Monoclinic Cd3Be3S5Se from first principles

Cd3Be3S5Se was built from Cd3Zn3S5Se (Cm; itself made from ZnS by substitution) by replacing Zn by Be.

PBEsol: plane-wave DFT (VASP), gave the structure
PET-OMat-S: machine-learned potential, relaxed for itself

Computing times, on virtual CPUs of a shared server
Method | k-points | One run
PBEsol (VASP) | 8×5×8 | 2.9 min on 6 CPUs
PET-OMat-S | n/a | under 1 s on 1 CPU
One run is the wall time to compute the 12-atom cell from scratch, at fixed geometry with those k-points, plus any analysis of its bands, orbitals and charges, which differs between methods.

The formation energy's elemental references include the S8 molecule.

The crystal is monoclinic, Cm (No. 8), with a = 18.995 Å, b = 3.764 Å, c = 6.643 Å, β = 96.7°. Its sites are S 2a (0.8651, 0, 0.921), 2a (0.2096, 0, 0.734), 2a (0.5632, 0, 0.853), 2a (0.3708, 0, 0.502), 2a (0.0550, 0, 0.349); Be 2a (0.6724, 0, 0.877), 2a (0.3249, 0, 0.773), 2a (0.1653, 0, 0.400); Se 2a (0.6946, 0, 0.233); Cd 2a (0.5004, 0, 0.510), 2a (0.9989, 0, 0.991), 2a (0.8297, 0, 0.273).

At 0 K, PET-OMat-S finds no imaginary vibration in a supercell of 48 atoms.

Property | Method and value
Band gap (eV) | PBEsol gives 1.81
Formation energy (eV/atom) | PBEsol gives −0.705, PET-OMat-S gives −0.703
Volume per atom (Å³) | PBEsol gives 19.66, PET-OMat-S gives 20.44
Bulk modulus (GPa) | PET-OMat-S gives 64
Harmonic-mean electron mass (m_e) | PBEsol gives 0.224
Harmonic-mean hole mass (m_e) | PBEsol gives 0.51

In PBEsol the gap is direct; the valence edge is mainly S p; the conduction edge is mainly S s and Cd s.